Computed properties of Ga4N2PSb (Amm2)

This crystal was built from In4N2PSb (Amm2; itself made from InP by substitution) by replacing In by Ga.

The geometry is from r2SCAN (VASP, 520 eV cutoff) under symmetry constraints. Values from the machine-learned potential PET-MAD-S 1.6 follow a separate relaxation.

Computing times, on virtual CPUs of a shared Intel Xeon server
Method | k-points | One run
r2SCAN (VASP) | 10×6×6 | 2.6 min on 4 CPUs
LAK (VASP) | 10×6×6 | 6.4 min on 2 CPUs
TM (VASP) | 10×6×6 | 4.1 min on 2 CPUs
HSE06 (VASP) | 10×6×6 | 62 min on 16 CPUs
PET-MAD-S 1.6 | n/a | under 1 s on 1 CPU
One run is the wall time to compute the 8-atom cell from scratch, at fixed geometry with those k-points, plus any analysis of its bands, orbitals and charges, which differs between methods. HSE06 (VASP) takes its exact exchange from every second k-point along each axis.

The formation energy's elemental references include orthorhombic P. The density of states is a broadened average over interpolated bands, and can be 20% or more from the value at the Fermi level itself.

The crystal is orthorhombic, Amm2 (No. 38), with a = 3.556 Å, b = 7.410 Å, c = 10.455 Å. Its sites are N 4e (1/2, 0.255, 0.3750); P 2a (0, 0, 0.6250); Ga 4d (0, 0.267, 0.2780), 2b (1/2, 0, 0.9579), 2b (1/2, 0, 0.4794); Sb 2a (0, 0, 0.1317).

At 0 K, PET-MAD-S 1.6 finds no imaginary vibration in a supercell of 64 atoms.

Property | r2SCAN | PET-MAD-S 1.6
Formation energy (eV/atom) | −0.077 | −0.093
Volume per atom (Å³) | 17.22 | 17.14
Bulk modulus (GPa) | n/a | 96
Density of states at E_F (states/eV per atom) | 0.14 | n/a

It has no band gap in r2SCAN, and the states at the Fermi level are mainly Sb p, Ga p and Ga s. It has none in HSE06 either.